Relaxed structures: Sr5SeS3Te

In Sr5SeS3Te, every Sr atom was replaced by Ca or Ba. Each began in the structure of Sr5SeS3Te, and the atoms and the lattice relaxed within its symmetry.

Ca5SeS3Te (Cm), relaxed in PBEsol:
{"group": "Cm", "cell": {"a": 12.969, "b": 5.854, "c": 9.187, "beta": 134.88}, "sites": [["Ca", "2a", 0.1086, 0.5, 0.7931], ["Ca", "2a", 0.1862, 0, 0.5722], ["Ca", "2a", 0.3096, 0.5, 0.415], ["Ca", "2a", 0.3989, 0, 0.2173], ["Ca", "2a", 0.4971, 0.5, 0.003], ["S", "2a", 0.1991, 0.5, 0.5949], ["S", "2a", 0.3012, 0, 0.4038], ["S", "2a", 0.3969, 0.5, 0.1997], ["Se", "2a", 0.1047, 0, 0.8036], ["Te", "2a", 0.4977, 0, 0.9972]]}

Ba5SeS3Te (Cm), relaxed in r2SCAN:
{"group": "Cm", "cell": {"a": 14.719, "b": 6.634, "c": 10.421, "beta": 134.9}, "sites": [["Ba", "2a", 0.1092, 0.5, 0.796], ["Ba", "2a", 0.1884, 0, 0.5749], ["Ba", "2a", 0.3085, 0.5, 0.4143], ["Ba", "2a", 0.3973, 0, 0.2139], ["Ba", "2a", 0.4968, 0.5, 0.0014], ["S", "2a", 0.1991, 0.5, 0.595], ["S", "2a", 0.301, 0, 0.4036], ["S", "2a", 0.3971, 0.5, 0.1998], ["Se", "2a", 0.1044, 0, 0.8032], ["Te", "2a", 0.498, 0, 0.9978]]}

Ca5SeS3Te (Cm), held on the lattice of Sr5SeS3Te, relaxed in r2SCAN:
{"group": "Cm", "cell": {"a": 13.886, "b": 6.26, "c": 9.833, "beta": 134.89}, "sites": [["Ca", "2a", 0.1104, 0.5, 0.7943], ["Ca", "2a", 0.1859, 0, 0.5703], ["Ca", "2a", 0.3096, 0.5, 0.4166], ["Ca", "2a", 0.3982, 0, 0.218], ["Ca", "2a", 0.4981, 0.5, 0.005], ["S", "2a", 0.195, 0.5, 0.5933], ["S", "2a", 0.301, 0, 0.4014], ["S", "2a", 0.4016, 0.5, 0.2037], ["Se", "2a", 0.1014, 0, 0.7988], ["Te", "2a", 0.4988, 0, 0.9986]]}

Ca5SeS3Te (Cm), held on the lattice of Sr5SeS3Te, relaxed in PBEsol:
{"group": "Cm", "cell": {"a": 13.706, "b": 6.18, "c": 9.708, "beta": 134.9}, "sites": [["Ca", "2a", 0.1106, 0.5, 0.7945], ["Ca", "2a", 0.1859, 0, 0.5698], ["Ca", "2a", 0.3096, 0.5, 0.4166], ["Ca", "2a", 0.3982, 0, 0.2183], ["Ca", "2a", 0.4975, 0.5, 0.0043], ["S", "2a", 0.1957, 0.5, 0.5934], ["S", "2a", 0.301, 0, 0.402], ["S", "2a", 0.4008, 0.5, 0.203], ["Se", "2a", 0.1022, 0, 0.7998], ["Te", "2a", 0.4985, 0, 0.9983]]}
